Relaxed structures: GaN

In GaN, one Ga atom in 18 was replaced by Al or Pb. All runs used one cell of 36 atoms, in which the atoms and the lattice relaxed.

Al substituting for Ga in GaN (P63mc), 1 in 18, relaxed in PBEsol (Quantum ESPRESSO):
{"group": "R3m", "cell": {"a": 9.538, "c": 15.533}, "sites": [["Al", "3a", 0, 0, 0.2772], ["Ga", "3a", 0, 0, 0.6109], ["Ga", "3a", 0, 0, 0.9442], ["Ga", "9b", 0.1107, 0.2213, 0.4436], ["Ga", "9b", 0.1109, 0.2218, 0.1114], ["Ga", "9b", 0.1111, 0.2222, 0.7775], ["Ga", "18c", 0, 0.3327, 0.2775], ["N", "3a", 0, 0, 0.0697], ["N", "3a", 0, 0, 0.3998], ["N", "3a", 0, 0, 0.7364], ["N", "9b", 0.1087, 0.2173, 0.2375], ["N", "9b", 0.111, 0.2221, 0.5695], ["N", "9b", 0.1111, 0.2222, 0.9031], ["N", "18c", 0.0001, 0.3332, 0.0699]]}

Pb substituting for Ga in GaN (P63mc), 1 in 18, spin-polarized, relaxed in PBEsol (Quantum ESPRESSO):
{"group": "R3m", "cell": {"a": 9.644, "c": 15.752}, "sites": [["Ga", "3a", 0, 0, 0.2767], ["Ga", "3a", 0, 0, 0.6102], ["Ga", "9b", 0.1067, 0.5534, 0.4403], ["Ga", "9b", 0.1069, 0.5535, 0.7819], ["Ga", "9b", 0.111, 0.2219, 0.4437], ["Ga", "18c", 0.0004, 0.3367, 0.9443], ["N", "3a", 0, 0, 0.0895], ["N", "3a", 0, 0, 0.403], ["N", "3a", 0, 0, 0.7364], ["N", "9b", 0.0838, 0.5419, 0.5626], ["N", "9b", 0.1092, 0.5546, 0.9055], ["N", "9b", 0.1106, 0.5553, 0.2362], ["N", "18c", 0.0022, 0.3338, 0.0687], ["Pb", "3a", 0, 0, 0.9459]]}
